MgCd2Y4Ag (I4mm)

This crystal was modelled from Mg3La4Ag (P4/mmm) by replacing La by Y, then replacing 66.7% of the Mg by Cd in an ordered pattern.

Method
We optimised the atoms and lattice with plane-wave r2SCAN in VASP, keeping the symmetry. We then ran SG4 (VASP) on the result. For comparison we relaxed it with PBEsol (VASP) and the machine-learned potential PET-MAD-S 1.6.

Computing times, on virtual CPUs of a shared Intel Xeon server
Method | k-points | One run
r2SCAN (VASP) | 6×6×6 | 4.2 min on 16 CPUs
PBEsol (VASP) | 6×6×6 | 2.9 min on 16 CPUs
SG4 (VASP) | 6×6×6 | 11 min on 4 CPUs
PET-MAD-S 1.6 | n/a | 1 s on 1 CPU
One run is the wall time to compute the 16-atom cell from scratch, at fixed geometry with those k-points, plus any analysis of its bands, orbitals and charges, which differs between methods.

SG4 is a GGA for solids, built on the semiclassical atom's expansion to fourth order. The density of states is a broadened average over interpolated bands, and can be 20% or more from the value at the Fermi level itself.

Structure
The crystal is tetragonal (I4mm). Its primitive cell in extended XYZ format, in Å:
16
Lattice="0 5.2394 0 0 0 5.2394 15.0362 -2.6197 -2.6197" pbc="T T T"
Cd 15.031 2.62 0
Cd 11.257 0 2.62
Cd 3.778 2.62 0
Cd 3.819 0 2.62
Mg 0.022 2.62 0
Mg 11.204 2.62 0
Ag 7.569 2.62 0
Ag 7.468 0 2.62
Y 13.132 2.62 2.62
Y 13.132 0 0
Y 1.951 2.62 2.62
Y 1.951 0 0
Y 9.252 2.62 2.62
Y 9.252 0 0
Y 5.736 2.62 2.62
Y 5.736 0 0

Properties
Method | Formation energy (eV/atom) | Volume per atom (Å³) | Bulk modulus (GPa) | Density of states within 0.4 eV of E_F (states/eV per atom)
r2SCAN | −0.328 | 25.80 | n/a | 0.79
PBEsol | −0.296 | 24.80 | n/a | 0.95
PET-MAD-S 1.6 | −0.317 | 25.79 | 55 | n/a
SG4 | n/a | n/a | n/a | 0.94

It has no band gap in r2SCAN, and the states at the Fermi level are mainly Y d.

Stability
At 0 K, PET-MAD-S 1.6 finds no imaginary vibration in a supercell of 64 atoms.